Al3BP2As2 (Pmm2)

The starting structure is that of AlAs (F-43m), with 1/4 of the Al replaced by B and 1/2 of the As replaced by P in one ordered arrangement.

The geometry is from PBEsol (VASP, 520 eV cutoff) under symmetry constraints. Single-point runs followed with the hybrid HSE06 (PySCF) and r2SCAN (GPAW). Values from the machine-learned potential SevenNet-0 follow a separate relaxation.

Computing times, on virtual CPUs of a shared server
Method | k-points | One run
PBEsol (VASP) | 6×6×2 | not given
r2SCAN (GPAW) | 6×6×2 | 3.3 min on 2 CPUs
HSE06 (PySCF) | 4×4×1 | not given
SevenNet-0 | n/a | under 1 s on 1 CPU
One run is the wall time to compute the 8-atom cell from scratch, at fixed geometry with those k-points, plus any analysis of its bands, orbitals and charges, which differs between methods.

The formation energy's elemental references include orthorhombic P.

{"space_group": "Pmm2 (No. 25)", "abc_angstrom": [3.729, 3.757, 10.975], "angles": [90, 90, 90], "sites": [["B", "1a", 0, 0, 0.5045], ["Al", "1a", 0, 0, 0.0039], ["Al", "1d", 0.5, 0.5, 0.2611], ["Al", "1d", 0.5, 0.5, 0.7292], ["P", "1c", 0.5, 0, 0.1334], ["P", "1c", 0.5, 0, 0.5993], ["As", "1b", 0, 0.5, 0.4014], ["As", "1b", 0, 0.5, 0.8672]]}

Al has 2 As at 2.40 to 2.42 and 2 P at 2.34 to 2.36 Å; B has 2 As at 2.19 and 2 P at 2.14 Å.

At 0 K, SevenNet-0 finds no imaginary vibration in a supercell of 32 atoms.

Property | Method and value
Band gap (eV) | PBEsol gives 0.57, HSE06 gives 1.41, r2SCAN gives 0.91
Formation energy (eV/atom) | PBEsol gives −0.258, SevenNet-0 gives −0.337
Volume per atom (Å³) | PBEsol gives 19.22, SevenNet-0 gives 19.43
Bulk modulus (GPa) | SevenNet-0 gives 84
Harmonic-mean hole mass (m_e) | PBEsol gives 0.28

In PBEsol the gap is direct; the valence edge is mainly As p and P p.